Relaxed structures: Ca4Ag3AuP4

In Ca4Ag3AuP4, every P atom was replaced by As or Sb. Each began in the structure of Ca4Ag3AuP4, and the atoms and the lattice relaxed within its symmetry.

Ca4Ag3AuP4 (Imm2), relaxed in mBEEF (VASP):
{"group": "Imm2", "cell": {"a": 4.303, "b": 15.862, "c": 7.447}, "sites": [["Ag", "2b", 0, 0.5, 0.3335], ["Ag", "4d", 0, 0.2482, 0.6671], ["Au", "2a", 0, 0, 0.3307], ["Ca", "4d", 0, 0.1266, 0.0034], ["Ca", "4d", 0, 0.3764, 0.997], ["P", "2a", 0, 0, 0.6647], ["P", "2b", 0, 0.5, 0.6684], ["P", "4d", 0, 0.2525, 0.3338]]}

Ca4Ag3AuP4 (Imm2), relaxed in r2SCAN+SOC (our DFT code):
{"group": "Imm2", "cell": {"a": 4.303, "b": 15.579, "c": 7.443}, "sites": [["Ag", "2b", 0, 0.5, 0.3334], ["Ag", "4d", 0, 0.2486, 0.6668], ["Au", "2a", 0, 0, 0.3314], ["Ca", "4d", 0, 0.1258, 0.0028], ["Ca", "4d", 0, 0.3757, 0.9978], ["P", "2a", 0, 0, 0.6652], ["P", "2b", 0, 0.5, 0.6686], ["P", "4d", 0, 0.2531, 0.3334]]}

Ca4Ag3AuP4 (Imm2), relaxed in LDA (SIESTA):
{"group": "Imm2", "cell": {"a": 4.24, "b": 15.043, "c": 7.337}, "sites": [["Ag", "2b", 0, 0.5, 0.6671], ["Ag", "4d", 0, 0.2487, 0.3333], ["Au", "2a", 0, 0, 0.6669], ["Ca", "4d", 0, 0.1255, 0.9978], ["Ca", "4d", 0, 0.3753, 0.0021], ["P", "2a", 0, 0, 0.3325], ["P", "2b", 0, 0.5, 0.3338], ["P", "4d", 0, 0.2527, 0.6667]]}

Ca4Ag3AuAs4 (Imm2), relaxed in PBEsol (our DFT code):
{"group": "Imm2", "cell": {"a": 4.414, "b": 15.437, "c": 7.632}, "sites": [["Ag", "2b", 0, 0.5, 0.3321], ["Ag", "4d", 0, 0.2471, 0.6668], ["As", "2a", 0, 0, 0.6677], ["As", "2b", 0, 0.5, 0.6658], ["As", "4d", 0, 0.253, 0.3333], ["Au", "2a", 0, 0, 0.3335], ["Ca", "4d", 0, 0.1258, 0.0046], ["Ca", "4d", 0, 0.376, 0.9956]]}

Ca4Ag3AuAs4 (Imm2), relaxed in HSE06 (our DFT code):
{"group": "Imm2", "cell": {"a": 4.46, "b": 15.721, "c": 7.719}, "sites": [["Ag", "2b", 0, 0.5, 0.3323], ["Ag", "4d", 0, 0.2472, 0.6669], ["As", "2a", 0, 0, 0.6663], ["As", "2b", 0, 0.5, 0.6667], ["As", "4d", 0, 0.2527, 0.3336], ["Au", "2a", 0, 0, 0.3325], ["Ca", "4d", 0, 0.1261, 0.0045], ["Ca", "4d", 0, 0.3761, 0.9961]]}

Ca4Ag3AuSb4 (Imm2), unstable to distortion according to a learned potential, relaxed in PBEsol (our DFT code):
{"group": "Imm2", "cell": {"a": 4.66, "b": 15.765, "c": 8.068}, "sites": [["Ag", "2b", 0, 0.5, 0.6684], ["Ag", "4d", 0, 0.2415, 0.3329], ["Au", "2a", 0, 0, 0.6668], ["Ca", "4d", 0, 0.1262, 0.9918], ["Ca", "4d", 0, 0.3762, 0.0078], ["Sb", "2a", 0, 0, 0.3326], ["Sb", "2b", 0, 0.5, 0.3354], ["Sb", "4d", 0, 0.2529, 0.6659]]}

Ca4Ag3AuSb4 (Imm2), unstable to distortion according to a learned potential, relaxed in mBEEF (VASP):
{"group": "Imm2", "cell": {"a": 4.666, "b": 16.582, "c": 8.058}, "sites": [["Ag", "2b", 0, 0.5, 0.3307], ["Ag", "4d", 0, 0.2441, 0.6676], ["Au", "2a", 0, 0, 0.3326], ["Ca", "4d", 0, 0.1266, 0.0099], ["Ca", "4d", 0, 0.377, 0.9912], ["Sb", "2a", 0, 0, 0.6662], ["Sb", "2b", 0, 0.5, 0.6648], ["Sb", "4d", 0, 0.2528, 0.334]]}

Ca4Ag3AuSb4 (Imm2), unstable to distortion according to a learned potential, relaxed in r2SCAN+SOC (our DFT code):
{"group": "Imm2", "cell": {"a": 4.692, "b": 16.19, "c": 8.115}, "sites": [["Ag", "2b", 0, 0.5, 0.6684], ["Ag", "4d", 0, 0.2449, 0.3328], ["Au", "2a", 0, 0, 0.6675], ["Ca", "4d", 0, 0.1261, 0.9928], ["Ca", "4d", 0, 0.3763, 0.0063], ["Sb", "2a", 0, 0, 0.3337], ["Sb", "2b", 0, 0.5, 0.3342], ["Sb", "4d", 0, 0.2531, 0.6661]]}

Ca4Ag3AuSb4 (Imm2), unstable to distortion according to a learned potential, relaxed in HSE06 (our DFT code):
{"group": "Imm2", "cell": {"a": 4.707, "b": 16.204, "c": 8.149}, "sites": [["Ag", "2b", 0, 0.5, 0.6682], ["Ag", "4d", 0, 0.2446, 0.3329], ["Au", "2a", 0, 0, 0.6674], ["Ca", "4d", 0, 0.1262, 0.9935], ["Ca", "4d", 0, 0.3762, 0.0058], ["Sb", "2a", 0, 0, 0.3339], ["Sb", "2b", 0, 0.5, 0.3341], ["Sb", "4d", 0, 0.2524, 0.6661]]}

Ca4Ag3AuSb4 (Imm2), unstable to distortion according to a learned potential, relaxed in LDA (SIESTA):
{"group": "Imm2", "cell": {"a": 4.621, "b": 15.145, "c": 8.053}, "sites": [["Ag", "2b", 0, 0.5, 0.3301], ["Ag", "4d", 0, 0.2201, 0.6695], ["Au", "2a", 0, 0, 0.3319], ["Ca", "4d", 0, 0.1283, 0.0172], ["Ca", "4d", 0, 0.3768, 0.9818], ["Sb", "2a", 0, 0, 0.667], ["Sb", "2b", 0, 0.5, 0.6597], ["Sb", "4d", 0, 0.2522, 0.3372]]}

Ca4Ag3AuAs4 (Imm2), held on the lattice of Ca4Ag3AuP4, relaxed in r2SCAN (our DFT code):
{"group": "Imm2", "cell": {"a": 4.309, "b": 15.564, "c": 7.453}, "sites": [["Ag", "2b", 0, 0.5, 0.6678], ["Ag", "4d", 0, 0.2481, 0.3332], ["As", "2a", 0, 0, 0.3319], ["As", "2b", 0, 0.5, 0.3344], ["As", "4d", 0, 0.253, 0.6667], ["Au", "2a", 0, 0, 0.6666], ["Ca", "4d", 0, 0.1257, 0.9965], ["Ca", "4d", 0, 0.3757, 0.0033]]}

Ca4Ag3AuAs4 (Imm2), held on the lattice of Ca4Ag3AuP4, relaxed in PBEsol (our DFT code):
{"group": "Imm2", "cell": {"a": 4.269, "b": 15.376, "c": 7.382}, "sites": [["Ag", "2b", 0, 0.5, 0.6679], ["Ag", "4d", 0, 0.2481, 0.3333], ["As", "2a", 0, 0, 0.3314], ["As", "2b", 0, 0.5, 0.3348], ["As", "4d", 0, 0.2532, 0.6668], ["Au", "2a", 0, 0, 0.6662], ["Ca", "4d", 0, 0.1256, 0.9966], ["Ca", "4d", 0, 0.3756, 0.0032]]}

Ca4Ag3AuAs4 (Imm2), held on the lattice of Ca4Ag3AuP4, relaxed in HSE06 (our DFT code):
{"group": "Imm2", "cell": {"a": 4.319, "b": 15.589, "c": 7.476}, "sites": [["Ag", "2b", 0, 0.5, 0.3325], ["Ag", "4d", 0, 0.2481, 0.6668], ["As", "2a", 0, 0, 0.6673], ["As", "2b", 0, 0.5, 0.666], ["As", "4d", 0, 0.2528, 0.3334], ["Au", "2a", 0, 0, 0.333], ["Ca", "4d", 0, 0.1257, 0.0031], ["Ca", "4d", 0, 0.3756, 0.9972]]}
